Relaxed structures: Nb3Se2

In Nb3Se2, every Nb atom was replaced by V, Sb or Ta. Each began in the structure of Nb3Se2, and the atoms and the lattice relaxed within its symmetry.

Nb3Se2 (I4/mmm), relaxed in rVV10 (our DFT code):
{"group": "I4/mmm", "cell": {"a": 3.442, "c": 17.176}, "sites": [["Nb", "2a", 0, 0, 0], ["Nb", "4e", 0, 0, 0.4082], ["Se", "4e", 0, 0, 0.1645]]}

Nb3Se2 (I4/mmm), relaxed in r2SCAN+rVV10 (VASP):
{"group": "I4/mmm", "cell": {"a": 3.403, "c": 16.924}, "sites": [["Nb", "2a", 0, 0, 0], ["Nb", "4e", 0, 0, 0.4071], ["Se", "4e", 0, 0, 0.1639]]}

Nb3Se2 (I4/mmm), relaxed in SCAN+rVV10 (VASP):
{"group": "I4/mmm", "cell": {"a": 3.397, "c": 16.975}, "sites": [["Nb", "2a", 0, 0, 0], ["Nb", "4e", 0, 0, 0.4077], ["Se", "4e", 0, 0, 0.1632]]}

V3Se2 (I4/mmm), relaxed in r2SCAN+rVV10 (VASP):
{"group": "I4/mmm", "cell": {"a": 3.163, "c": 16.473}, "sites": [["Se", "4e", 0, 0, 0.1575], ["V", "2a", 0, 0, 0], ["V", "4e", 0, 0, 0.4149]]}

V3Se2 (I4/mmm), relaxed in SCAN+rVV10 (VASP):
{"group": "I4/mmm", "cell": {"a": 3.156, "c": 16.685}, "sites": [["Se", "4e", 0, 0, 0.1551], ["V", "2a", 0, 0, 0], ["V", "4e", 0, 0, 0.4165]]}

Sb3Se2 (I4/mmm), unstable to distortion according to a learned potential, relaxed in rVV10 (our DFT code):
{"group": "I4/mmm", "cell": {"a": 3.942, "c": 17.959}, "sites": [["Sb", "2a", 0, 0, 0], ["Sb", "4e", 0, 0, 0.3764], ["Se", "4e", 0, 0, 0.1762]]}

Sb3Se2 (I4/mmm), unstable to distortion according to a learned potential, relaxed in r2SCAN+rVV10 (VASP):
{"group": "I4/mmm", "cell": {"a": 3.841, "c": 17.932}, "sites": [["Sb", "2a", 0, 0, 0], ["Sb", "4e", 0, 0, 0.3806], ["Se", "4e", 0, 0, 0.1727]]}

Sb3Se2 (I4/mmm), unstable to distortion according to a learned potential, relaxed in SCAN+rVV10 (VASP):
{"group": "I4/mmm", "cell": {"a": 3.778, "c": 18.368}, "sites": [["Sb", "2a", 0, 0, 0], ["Sb", "4e", 0, 0, 0.3847], ["Se", "4e", 0, 0, 0.1749]]}

Ta3Se2 (I4/mmm), relaxed in r2SCAN+rVV10 (VASP):
{"group": "I4/mmm", "cell": {"a": 3.383, "c": 17.103}, "sites": [["Se", "4e", 0, 0, 0.164], ["Ta", "2a", 0, 0, 0], ["Ta", "4e", 0, 0, 0.4094]]}

Ta3Se2 (I4/mmm), relaxed in SCAN+rVV10 (VASP):
{"group": "I4/mmm", "cell": {"a": 3.364, "c": 17.099}, "sites": [["Se", "4e", 0, 0, 0.1633], ["Ta", "2a", 0, 0, 0], ["Ta", "4e", 0, 0, 0.4105]]}

V3Se2 (I4/mmm), held on the lattice of Nb3Se2, relaxed in rVV10 (our DFT code):
{"group": "I4/mmm", "cell": {"a": 3.442, "c": 17.177}, "sites": [["Se", "4e", 0, 0, 0.1494], ["V", "2a", 0, 0, 0], ["V", "4e", 0, 0, 0.4192]]}

V3Se2 (I4/mmm), held on the lattice of Nb3Se2, relaxed in r2SCAN+rVV10 (VASP):
{"group": "I4/mmm", "cell": {"a": 3.403, "c": 16.922}, "sites": [["Se", "4e", 0, 0, 0.1492], ["V", "2a", 0, 0, 0], ["V", "4e", 0, 0, 0.417]]}

V3Se2 (I4/mmm), held on the lattice of Nb3Se2, relaxed in SCAN+rVV10 (VASP):
{"group": "I4/mmm", "cell": {"a": 3.397, "c": 16.966}, "sites": [["Se", "4e", 0, 0, 0.1482], ["V", "2a", 0, 0, 0], ["V", "4e", 0, 0, 0.4177]]}
